Relaxed structures: Mo2S3Se

The S and Se atoms of Mo2S3Se were arranged in different patterns on the sites that they share. All patterns used one cell of 12 atoms with 8 of these sites, and the atoms and the lattice relaxed.

Mo2S3Se (P-6m2), P-6m2 order with 20% unlike pairs, relaxed in PBE+D3(BJ) (GPAW):
{"group": "P-6m2", "cell": {"a": 3.179, "c": 24.451}, "sites": [["Mo", "1a", 0, 0, 0], ["Mo", "1b", 0, 0, 0.5], ["Mo", "2h", "1/3", "2/3", 0.2548], ["S", "2g", 0, 0, 0.318], ["S", "2h", "1/3", "2/3", 0.0637], ["S", "2h", "1/3", "2/3", 0.4364], ["Se", "2g", 0, 0, 0.1845]]}

Mo2S3Se (P-6m2), P-6m2 order with 15% unlike pairs, relaxed in PBE+D3(BJ) (GPAW):
{"group": "P-6m2", "cell": {"a": 3.178, "c": 24.456}, "sites": [["Mo", "1c", "1/3", "2/3", 0], ["Mo", "1d", "1/3", "2/3", 0.5], ["Mo", "2g", 0, 0, 0.2459], ["S", "2g", 0, 0, 0.0636], ["S", "2h", "1/3", "2/3", 0.1822], ["S", "2h", "1/3", "2/3", 0.3095], ["Se", "2g", 0, 0, 0.4301]]}
